Relaxed structures: PdZn5

In PdZn5, a fraction x of the Pd atoms was replaced by Ni. Every composition used one cell of 12 atoms with 2 of these sites, and the atoms and the lattice relaxed.

PdZn5 (Amm2), relaxed in r2SCAN:
{"group": "Amm2", "cell": {"a": 4.3, "b": 8.229, "c": 4.72}, "sites": [["Pd", "2a", 0, 0, 0.0006], ["Zn", "2b", 0.5, 0, 0.6656], ["Zn", "4d", 0, 0.1672, 0.5007], ["Zn", "4e", 0.5, 0.1668, 0.1662]]}

PdZn5 (Amm2), relaxed in PBEsol:
{"group": "Amm2", "cell": {"a": 4.282, "b": 8.187, "c": 4.697}, "sites": [["Pd", "2a", 0, 0, 0.0006], ["Zn", "2b", 0.5, 0, 0.6659], ["Zn", "4d", 0, 0.1672, 0.5007], ["Zn", "4e", 0.5, 0.1666, 0.1661]]}

PdZn5 (Amm2), relaxed in r2SCAN+rVV10:
{"group": "Amm2", "cell": {"a": 4.285, "b": 8.186, "c": 4.695}, "sites": [["Pd", "2a", 0, 0, 0.0006], ["Zn", "2b", 0.5, 0, 0.6649], ["Zn", "4d", 0, 0.1672, 0.5007], ["Zn", "4e", 0.5, 0.1671, 0.1665]]}

PdZn5 (Amm2), relaxed in HSE06:
{"group": "Amm2", "cell": {"a": 4.35, "b": 8.337, "c": 4.782}, "sites": [["Pd", "2a", 0, 0, 0.0007], ["Zn", "2b", 0.5, 0, 0.669], ["Zn", "4d", 0, 0.1671, 0.5008], ["Zn", "4e", 0.5, 0.165, 0.1644]]}

NiPdZn10 (Imm2), relaxed in PBEsol:
{"group": "Imm2", "cell": {"a": 8.11, "b": 8.48, "c": 4.648}, "sites": [["Ni", "2a", 0, 0, 0.9998], ["Pd", "2b", 0, 0.5, 0.9992], ["Zn", "4c", 0.1633, 0, 0.4976], ["Zn", "4c", 0.1714, 0.5, 0.5008], ["Zn", "4d", 0, 0.2462, 0.3283], ["Zn", "8e", 0.1634, 0.245, 0.8369]]}

NiPdZn10 (Imm2), relaxed in r2SCAN+rVV10:
{"group": "Imm2", "cell": {"a": 8.101, "b": 8.488, "c": 4.643}, "sites": [["Ni", "2a", 0, 0, 0.9998], ["Pd", "2b", 0, 0.5, 0.9991], ["Zn", "4c", 0.163, 0, 0.4976], ["Zn", "4c", 0.1717, 0.5, 0.501], ["Zn", "4d", 0, 0.2461, 0.3288], ["Zn", "8e", 0.1638, 0.2449, 0.8366]]}

NiPdZn10 (Imm2), relaxed in HSE06:
{"group": "Imm2", "cell": {"a": 8.257, "b": 8.615, "c": 4.733}, "sites": [["Ni", "2a", 0, 0, 0.9998], ["Pd", "2b", 0, 0.5, 0.9987], ["Zn", "4c", 0.1634, 0, 0.4976], ["Zn", "4c", 0.1709, 0.5, 0.5006], ["Zn", "4d", 0, 0.2462, 0.3257], ["Zn", "8e", 0.1621, 0.245, 0.8384]]}

NiZn5 (Amm2), relaxed in r2SCAN:
{"group": "Amm2", "cell": {"a": 4.202, "b": 8.056, "c": 4.623}, "sites": [["Ni", "2a", 0, 0, 0.0008], ["Zn", "2b", 0.5, 0, 0.6768], ["Zn", "4d", 0, 0.1668, 0.5008], ["Zn", "4e", 0.5, 0.161, 0.1604]]}

NiZn5 (Amm2), relaxed in PBEsol:
{"group": "Amm2", "cell": {"a": 4.184, "b": 8.027, "c": 4.606}, "sites": [["Ni", "2a", 0, 0, 0.0008], ["Zn", "2b", 0.5, 0, 0.6765], ["Zn", "4d", 0, 0.1668, 0.5008], ["Zn", "4e", 0.5, 0.1611, 0.1606]]}

NiZn5 (Amm2), relaxed in r2SCAN+rVV10:
{"group": "Amm2", "cell": {"a": 4.19, "b": 8.011, "c": 4.597}, "sites": [["Ni", "2a", 0, 0, 0.0008], ["Zn", "2b", 0.5, 0, 0.6763], ["Zn", "4d", 0, 0.1668, 0.5008], ["Zn", "4e", 0.5, 0.1613, 0.1606]]}

NiZn5 (Amm2), relaxed in HSE06:
{"group": "Amm2", "cell": {"a": 4.257, "b": 8.166, "c": 4.686}, "sites": [["Ni", "2a", 0, 0, 0.0011], ["Zn", "2b", 0.5, 0, 0.6786], ["Zn", "4d", 0, 0.1666, 0.5009], ["Zn", "4e", 0.5, 0.16, 0.1592]]}
